Crystal record: FeCo8Se6S2 (I4/mmm)

FeCo8Se6S2 was built from FeCo8S8 (Fm-3m) by replacing 75% of the S by Se in an ordered pattern.

Method
The geometry is from PBEsol (VASP, 450 eV cutoff) under symmetry constraints. Values from the machine-learned potential PET-OMat-S follow a separate relaxation.

Computing times, on virtual CPUs of a shared server
Method | k-points | One run
PBEsol (VASP) | 6×6×6 | 2.7 min on 8 CPUs
PET-OMat-S | n/a | under 1 s on 1 CPU
One run is the wall time to compute the 17-atom cell from scratch, at fixed geometry with those k-points, plus any analysis of its bands, orbitals and charges, which differs between methods.

The properties listed below are for a state with no moment on Co or Fe. The formation energy's elemental references include the S8 molecule. The density of states is a broadened average over interpolated bands, and can be 20% or more from the value at the Fermi level itself.

Properties
Property | PBEsol | PET-OMat-S
Formation energy (eV/atom) | −0.388 | −0.267
Volume per atom (Å³) | 14.73 | 15.60
Bulk modulus (GPa) | n/a | 108
Density of states within 0.4 eV of E_F (states/eV per atom) | 0.56 | n/a

It has no band gap in PBEsol, and the states at the Fermi level are mainly Co d.

Stability
At 0 K, PET-OMat-S finds no imaginary vibration at the zone centre.

Structure
The crystal is tetragonal (I4/mmm). Its primitive cell in extended XYZ format, in Å:
17
Lattice="0 4.8704 5.0707 5.0707 0 5.0707 5.0707 4.8704 0" pbc="T T T"
Se 7.606 7.306 7.606
Se 2.535 2.435 2.535
Se 5.071 4.87 7.438
Se 2.703 4.87 5.071
Se 5.071 4.87 2.703
Se 7.438 4.87 5.071
S 5.071 2.587 5.071
S 5.071 7.154 5.071
Fe 5.071 4.87 5.071
Co 6.286 6.116 8.926
Co 6.286 8.496 6.286
Co 8.926 6.116 6.286
Co 8.926 8.496 8.926
Co 3.856 3.625 1.215
Co 3.856 1.245 3.856
Co 1.215 3.625 3.856
Co 1.215 1.245 1.215